Relaxed structures: YSc2Pd4Zn

Films of YSc2Pd4Zn with (11-20) faces were cut to different thicknesses. Each has the bulk's composition, and bare surfaces. Indices refer to the conventional cell of the ordered crystal (R-3m). The in-plane lattice was held at the bulk's, and all atoms relaxed.

YSc2Pd4Zn (R-3m), relaxed in PBEsol:
{"group": "R-3m", "cell": {"a": 4.567, "c": 23.209}, "sites": [["Pd", "6c", 0, 0, 0.1254], ["Pd", "6c", 0, 0, 0.3885], ["Sc", "6c", 0, 0, 0.2407], ["Y", "3a", 0, 0, 0], ["Zn", "3b", 0, 0, 0.5]]}

The (11-20) surface of YSc2Pd4Zn (R-3m), 4.6 Å film, relaxed in r2SCAN:
16
Lattice="8.3137 0.0284 0 -2.5645 7.5328 0 0 0 15.2831" pbc="T T F"
Y -1.282 3.766 6.153
Sc 1.607 1.849 6.607
Pd 4.276 2.791 6.564
Pd 1.473 4.77 6.564
Sc 4.143 5.712 6.607
Zn 4.157 0.014 6.724
Pd 7.035 0.91 6.8
Pd -1.285 6.651 6.8
Pd -0.003 2.885 8.483
Pd 5.752 4.676 8.483
Zn 2.875 3.781 8.559
Pd 2.755 1.004 8.719
Sc 5.425 1.946 8.676
Sc 0.324 5.616 8.676
Pd 2.994 6.557 8.719
Y 0 0 9.13

The (11-20) surface of YSc2Pd4Zn (R-3m), 4.6 Å film, relaxed in PBEsol:
16
Lattice="8.1716 -0.0037 0 -2.5496 7.4891 0 0 0 15.2831" pbc="T T F"
Y -1.275 3.745 6.162
Sc 1.571 1.829 6.58
Pd 4.204 2.744 6.578
Pd 1.418 4.741 6.578
Sc 4.051 5.656 6.58
Zn 4.086 -0.002 6.719
Pd 6.878 0.884 6.816
Pd -1.256 6.601 6.816
Pd 0.019 2.857 8.467
Pd 5.603 4.629 8.467
Zn 2.811 3.743 8.564
Pd 2.693 0.996 8.705
Sc 5.326 1.912 8.703
Sc 0.296 5.574 8.703
Pd 2.929 6.489 8.705
Y 0 0 9.121

The (11-20) surface of YSc2Pd4Zn (R-3m), 6.8 Å film, relaxed in r2SCAN:
24
Lattice="8.3137 0.0284 0 -2.5645 7.5328 0 0 0 17.5662" pbc="T T F"
Y -1.282 3.766 6.291
Pd 6.767 0.903 6.596
Sc 1.695 1.951 6.579
Sc 4.054 5.611 6.579
Pd -1.018 6.658 6.596
Zn 4.157 0.014 6.661
Pd 4.28 2.852 6.711
Pd 1.47 4.71 6.711
Y 0 0 8.783
Pd 2.831 1.035 8.783
Sc 5.539 1.832 8.783
Pd 0.093 2.919 8.783
Zn 2.875 3.781 8.783
Pd 5.656 4.642 8.783
Sc 0.211 5.729 8.783
Pd 2.918 6.526 8.783
Zn 4.157 0.014 10.905
Pd 4.28 2.852 10.855
Pd 1.47 4.71 10.855
Pd 6.767 0.903 10.97
Sc 1.695 1.951 10.988
Sc 4.054 5.611 10.988
Pd -1.018 6.658 10.97
Y -1.282 3.766 11.275

The (11-20) surface of YSc2Pd4Zn (R-3m), 6.8 Å film, relaxed in PBEsol:
24
Lattice="8.1716 -0.0037 0 -2.5496 7.4891 0 0 0 17.5662" pbc="T T F"
Y -1.275 3.745 6.29
Pd 6.702 0.888 6.604
Sc 1.63 1.917 6.572
Sc 3.992 5.568 6.572
Pd -1.08 6.598 6.604
Zn 4.086 -0.002 6.669
Pd 4.19 2.81 6.725
Pd 1.432 4.675 6.725
Y 0 0 8.783
Pd 2.765 1.025 8.783
Sc 5.452 1.795 8.783
Pd 0.075 2.899 8.783
Zn 2.811 3.743 8.783
Pd 5.547 4.587 8.783
Sc 0.17 5.69 8.783
Pd 2.857 6.46 8.783
Pd 4.19 2.81 10.841
Pd 1.432 4.675 10.841
Zn 4.086 -0.002 10.897
Pd 6.702 0.888 10.962
Sc 1.63 1.917 10.994
Sc 3.992 5.568 10.994
Pd -1.08 6.598 10.962
Y -1.275 3.745 11.276

The (11-20) surface of YSc2Pd4Zn (R-3m), 9.1 Å film, relaxed in r2SCAN:
32
Lattice="8.3137 0.0284 0 -2.5645 7.5328 0 0 0 19.8492" pbc="T T F"
Y -1.282 3.766 6.231
Pd 6.734 0.919 6.63
Sc 1.74 1.928 6.605
Sc 4.01 5.633 6.605
Pd -0.985 6.642 6.63
Zn 4.157 0.014 6.698
Pd 4.287 2.833 6.705
Pd 1.462 4.729 6.705
Pd 0.108 2.91 8.637
Pd 5.642 4.651 8.637
Y 0 0 8.762
Sc 5.506 1.809 8.803
Zn 2.875 3.781 8.772
Sc 0.243 5.752 8.803
Pd 2.83 1.019 8.877
Pd 2.919 6.543 8.877
Sc 1.525 1.986 11.047
Pd 4.202 2.776 10.972
Pd 1.548 4.785 10.972
Sc 4.224 5.576 11.047
Zn 4.157 0.014 11.077
Y -1.282 3.766 11.087
Pd 6.924 0.884 11.212
Pd -1.175 6.677 11.212
Pd 2.744 0.962 13.144
Pd 3.005 6.599 13.144
Sc 5.292 1.866 13.244
Pd 0.297 2.876 13.22
Zn 2.875 3.781 13.151
Pd 5.452 4.686 13.22
Sc 0.457 5.695 13.244
Y 0 0 13.618

The (11-20) surface of YSc2Pd4Zn (R-3m), 9.1 Å film, relaxed in PBEsol:
32
Lattice="8.1716 -0.0037 0 -2.5496 7.4891 0 0 0 19.8492" pbc="T T F"
Y -1.275 3.745 6.226
Sc 1.66 1.879 6.599
Sc 3.962 5.606 6.599
Zn 4.086 -0.002 6.709
Pd 6.743 0.905 6.661
Pd 4.194 2.784 6.71
Pd 1.428 4.702 6.71
Pd -1.121 6.58 6.661
Pd 0.116 2.888 8.62
Pd 5.506 4.597 8.62
Y 0 0 8.841
Sc 5.408 1.771 8.784
Zn 2.811 3.743 8.772
Sc 0.214 5.715 8.784
Pd 2.763 1.003 8.878
Pd 2.859 6.482 8.878
Pd 4.134 2.738 10.971
Y -1.275 3.745 11.008
Pd 1.488 4.748 10.971
Zn 4.086 -0.002 11.077
Sc 1.489 1.97 11.065
Sc 4.133 5.515 11.065
Pd 6.781 0.852 11.229
Pd -1.159 6.633 11.229
Pd 2.703 0.957 13.14
Zn 2.811 3.743 13.14
Pd 2.919 6.528 13.14
Sc 5.237 1.861 13.25
Pd 0.154 2.835 13.188
Pd 5.468 4.65 13.188
Sc 0.385 5.624 13.25
Y 0 0 13.623

The (11-20) surface of YSc2Pd4Zn (R-3m), 11.4 Å film, relaxed in r2SCAN:
40
Lattice="8.3137 0.0284 0 -2.5645 7.5328 0 0 0 22.1323" pbc="T T F"
Y -1.282 3.766 6.228
Sc 1.652 1.861 6.6
Pd 4.208 2.866 6.649
Pd 1.541 4.695 6.649
Sc 4.098 5.701 6.6
Zn 4.157 0.014 6.687
Pd 7.052 0.953 6.679
Pd -1.303 6.608 6.679
Sc 5.477 1.86 8.696
Pd 0.186 2.914 8.665
Pd 5.563 4.648 8.665
Sc 0.273 5.702 8.696
Pd 2.84 1.007 8.841
Zn 2.875 3.781 8.779
Pd 2.909 6.554 8.841
Y 0 0 8.996
Zn 4.157 0.014 11.066
Pd 6.526 0.847 11.066
Sc 1.678 2.088 11.066
Pd 4.277 2.784 11.066
Y -1.282 3.766 11.066
Pd 1.472 4.777 11.066
Sc 4.071 5.473 11.066
Pd -0.777 6.714 11.066
Y 0 0 13.136
Pd 2.84 1.007 13.291
Pd 2.909 6.554 13.291
Sc 5.477 1.86 13.437
Zn 2.875 3.781 13.353
Sc 0.273 5.702 13.437
Pd 0.186 2.914 13.467
Pd 5.563 4.648 13.467
Zn 4.157 0.014 15.445
Pd 7.052 0.953 15.453
Sc 1.652 1.861 15.533
Pd 4.208 2.866 15.483
Pd 1.541 4.695 15.483
Sc 4.098 5.701 15.533
Pd -1.303 6.608 15.453
Y -1.282 3.766 15.904

The (11-20) surface of YSc2Pd4Zn (R-3m), 11.4 Å film, relaxed in PBEsol:
40
Lattice="8.1716 -0.0037 0 -2.5496 7.4891 0 0 0 22.1323" pbc="T T F"
Y -1.275 3.745 6.227
Sc 1.621 1.854 6.598
Sc 4.001 5.632 6.598
Zn 4.086 -0.002 6.714
Pd 6.765 0.911 6.679
Pd 4.139 2.836 6.692
Pd 1.483 4.649 6.692
Pd -1.143 6.574 6.679
Pd 0.101 2.883 8.654
Pd 5.521 4.602 8.654
Sc 5.366 1.819 8.752
Zn 2.811 3.743 8.816
Sc 0.256 5.666 8.752
Y 0 0 8.894
Pd 2.751 1.007 8.87
Pd 2.871 6.479 8.87
Zn 4.086 -0.002 11.066
Pd 6.522 0.831 11.066
Sc 1.544 2.037 11.066
Pd 4.153 2.743 11.066
Y -1.275 3.745 11.066
Pd 1.469 4.743 11.066
Sc 4.078 5.448 11.066
Pd -0.9 6.654 11.066
Y 0 0 13.239
Pd 2.751 1.007 13.262
Zn 2.811 3.743 13.316
Pd 2.871 6.479 13.262
Sc 5.366 1.819 13.38
Sc 0.256 5.666 13.38
Pd 0.101 2.883 13.478
Pd 5.521 4.602 13.478
Zn 4.086 -0.002 15.418
Pd 4.139 2.836 15.441
Pd 1.483 4.649 15.441
Pd 6.765 0.911 15.453
Sc 1.621 1.854 15.534
Sc 4.001 5.632 15.534
Pd -1.143 6.574 15.453
Y -1.275 3.745 15.905
